Computed properties of Cd2Si2As3Cl3 (Cm)

This crystal was derived from Cd2Si2As3Br3 (Cm; itself made from Bi2Te3 by substitution) by replacing Br by Cl.

Method
VASP relaxed the cell in rev-vdW-DF2, with PBE PAW potentials (Si, Cl, As, Cd), a 450 eV cutoff, Gaussian smearing of 0.1 eV.

Computing times, on virtual CPUs of a shared server
Method | k-points | One run
rev-vdW-DF2 (VASP) | 8×5×8 | 2.8 min on 4 CPUs
One run is the wall time to compute the 10-atom cell from scratch, at fixed geometry with those k-points, plus any analysis of its bands, orbitals and charges, which differs between methods.

A machine-learned potential finds that this structure, once disturbed, distorts and gains at least 44 meV per atom. The density of states is a broadened average over interpolated bands, and can be 20% or more from the value at the Fermi level itself.

Structure
{"space_group": "Cm (No. 8)", "abc_angstrom": [18.868, 3.645, 6.574], "angles": [90, 98.67, 90], "sites": [["Si", "2a", 0.5855, 0, 0.17], ["Si", "2a", 0.0859, 0, 0.7323], ["As", "2a", 0.0061, 0, 0.988], ["As", "2a", 0.6643, 0, 0.9], ["As", "2a", 0.5247, 0, 0.4814], ["Cl", "2a", 0.1665, 0, 0.3507], ["Cl", "2a", 0.3249, 0, 0.1244], ["Cl", "2a", 0.8257, 0, 0.6045], ["Cd", "2a", 0.9148, 0, 0.3216], ["Cd", "2a", 0.4015, 0, 0.827]]}

Properties
Property | rev-vdW-DF2
Formation energy (eV/atom) | −0.370
Volume per atom (Å³) | 22.35
Density of states at E_F (states/eV per atom) | 0.16

It has no band gap in rev-vdW-DF2.